Relaxed structures: InAl5N6

In InAl5N6, every Al atom was replaced by B, Sc or Ga. Each began in the structure of InAl5N6, and the atoms and the lattice relaxed within its symmetry.

InB5N6 (Cm), relaxed in r2SCAN (VASP):
{"group": "Cm", "cell": {"a": 11.674, "b": 2.61, "c": 6.231, "beta": 95.65}, "sites": [["B", "2a", 0.0987, 0.5, 0.1905], ["B", "2a", 0.2723, 0, 0.4584], ["B", "2a", 0.2823, 0, 0.0703], ["B", "2a", 0.3904, 0.5, 0.7948], ["B", "2a", 0.4392, 0.5, 0.3604], ["In", "2a", 0.1049, 0.5, 0.7323], ["N", "2a", 0.0467, 0, 0.2361], ["N", "2a", 0.2023, 0.5, 0.0608], ["N", "2a", 0.2318, 0.5, 0.5213], ["N", "2a", 0.3594, 0, 0.8876], ["N", "2a", 0.362, 0, 0.3062], ["N", "2a", 0.47, 0.5, 0.6212]]}

InB5N6 (Cm), relaxed in PBE (VASP):
{"group": "Cm", "cell": {"a": 11.739, "b": 2.619, "c": 6.267, "beta": 95.46}, "sites": [["B", "2a", 0.0991, 0.5, 0.1913], ["B", "2a", 0.2727, 0, 0.4584], ["B", "2a", 0.2823, 0, 0.0706], ["B", "2a", 0.3894, 0.5, 0.7935], ["B", "2a", 0.4393, 0.5, 0.3604], ["In", "2a", 0.1043, 0.5, 0.7324], ["N", "2a", 0.0471, 0, 0.2369], ["N", "2a", 0.203, 0.5, 0.0624], ["N", "2a", 0.2324, 0.5, 0.5218], ["N", "2a", 0.359, 0, 0.8872], ["N", "2a", 0.3624, 0, 0.3056], ["N", "2a", 0.469, 0.5, 0.6195]]}

InSc5N6 (Cm), relaxed in PBE (VASP):
{"group": "Cm", "cell": {"a": 11.198, "b": 3.74, "c": 7.928, "beta": 90.24}, "sites": [["In", "2a", 0.0921, 0.5, 0.256], ["N", "2a", 0.0337, 0, 0.3746], ["N", "2a", 0.0909, 0, 0.7578], ["N", "2a", 0.2038, 0.5, 0.0289], ["N", "2a", 0.2649, 0.5, 0.4307], ["N", "2a", 0.369, 0, 0.703], ["N", "2a", 0.4171, 0, 0.0855], ["Sc", "2a", 0.0352, 0.5, 0.8695], ["Sc", "2a", 0.2025, 0, 0.5353], ["Sc", "2a", 0.2579, 0, 0.9221], ["Sc", "2a", 0.3689, 0.5, 0.2024], ["Sc", "2a", 0.4239, 0.5, 0.5942]]}

InGa5N6 (Cm), held on the lattice of InAl5N6, relaxed in PBE (VASP):
{"group": "Cm", "cell": {"a": 11.751, "b": 3.191, "c": 7.578, "beta": 104.67}, "sites": [["Ga", "2a", 0.0549, 0.5, 0.1157], ["Ga", "2a", 0.2254, 0, 0.4366], ["Ga", "2a", 0.2811, 0, 0.0606], ["Ga", "2a", 0.3865, 0.5, 0.7776], ["Ga", "2a", 0.4426, 0.5, 0.3845], ["In", "2a", 0.1122, 0.5, 0.7235], ["N", "2a", 0.0003, 0, 0.6409], ["N", "2a", 0.0707, 0, 0.2651], ["N", "2a", 0.1869, 0.5, 0.0061], ["N", "2a", 0.2444, 0.5, 0.5839], ["N", "2a", 0.351, 0, 0.3153], ["N", "2a", 0.404, 0, 0.9303]]}
